Relaxed structures: Mn2Ga2Ge

Films of Mn2Ga2Ge with (10-10) faces were cut to different thicknesses. Each has the bulk's composition, and bare surfaces. Indices refer to the conventional cell of the ordered crystal (P-3m1). The in-plane lattice was held at the bulk's, and all atoms relaxed.

Mn2Ga2Ge (P-3m1), spin-polarized, relaxed in PBEsol:
{"group": "P-3m1", "cell": {"a": 4.083, "c": 4.982}, "sites": [["Ga", "2d", "1/3", "2/3", 0.6159], ["Ge", "1a", 0, 0, 0], ["Mn", "2d", "1/3", "2/3", 0.1114]]}

The (10-10) surface of Mn2Ga2Ge (P-3m1), 3.5 Å film, spin-polarized, relaxed in PBEsol:
5
Lattice="4.0833 0 0 0 4.9819 0 0 0 15.3575" pbc="T T F"
Mn 0 0.612 6.517
Ga 0 3.113 6.517
Ge 2.042 0 7.679
Ga 0 1.869 8.841
Mn 0 4.37 8.841

The (10-10) surface of Mn2Ga2Ge (P-3m1), 3.5 Å film, spin-polarized, relaxed in r2SCAN:
5
Lattice="4.1593 0 0 0 5.0907 0 0 0 15.3575" pbc="T T F"
Mn 0 0.688 6.353
Ga 0 3.242 6.554
Ge 2.08 0 7.679
Ga 0 1.849 8.804
Mn 0 4.402 9.004

The (10-10) surface of Mn2Ga2Ge (P-3m1), 7.1 Å film, spin-polarized, relaxed in PBEsol:
10
Lattice="4.0833 0 0 0 4.9819 0 0 0 18.8937" pbc="T T F"
Mn 0 0.639 6.568
Ga 0 3.115 6.586
Ge 2.042 4.98 7.626
Ga 0 1.9 8.93
Mn 0 4.422 8.884
Mn 2.042 0.56 10.01
Ga 2.042 3.082 9.964
Ge 0 0.002 11.268
Ga 2.042 1.867 12.308
Mn 2.042 4.343 12.326

The (10-10) surface of Mn2Ga2Ge (P-3m1), 7.1 Å film, spin-polarized, relaxed in r2SCAN (doubtful):
10
Lattice="4.1593 0 0 0 5.0907 0 0 0 18.8937" pbc="T T F"
Mn 0 0.749 6.459
Ga 0 3.272 6.527
Ge 2.08 4.871 7.445
Ga 0 1.916 8.866
Mn 0 4.414 8.991
Mn 2.08 0.677 9.903
Ga 2.08 3.175 10.028
Ge 0 0.219 11.448
Ga 2.08 1.818 12.367
Mn 2.08 4.342 12.435

The (10-10) surface of Mn2Ga2Ge (P-3m1), 10.6 Å film, spin-polarized, relaxed in PBEsol:
15
Lattice="4.0833 0 0 0 4.9819 0 0 0 22.43" pbc="T T F"
Ga 0 3.104 6.55
Mn 0 0.628 6.579
Ge 2.042 4.925 7.625
Ga 0 1.913 8.913
Mn 0 4.414 8.879
Mn 2.042 0.552 10.025
Ga 2.042 3.079 10.044
Ge 0 0 11.215
Ga 2.042 1.903 12.386
Mn 2.042 4.43 12.405
Ga 0 3.069 13.517
Mn 0 0.568 13.551
Ge 2.042 0.057 14.805
Ga 0 1.878 15.88
Mn 0 4.353 15.851

The (10-10) surface of Mn2Ga2Ge (P-3m1), 10.6 Å film, spin-polarized, relaxed in r2SCAN (doubtful):
15
Lattice="4.1593 0 0 0 5.0907 0 0 0 22.43" pbc="T T F"
Mn 0 0.746 6.274
Ga 0 3.274 6.356
Ge 2.08 4.964 7.349
Ga 0 1.911 8.725
Mn 0 4.406 8.803
Mn 2.08 0.656 9.941
Ga 2.08 3.165 10.007
Ge 0 0 11.215
Ga 2.08 1.925 12.423
Mn 2.08 4.435 12.489
Mn 0 0.685 13.627
Ga 0 3.18 13.705
Ge 2.08 0.127 15.081
Ga 0 1.817 16.074
Mn 0 4.344 16.156
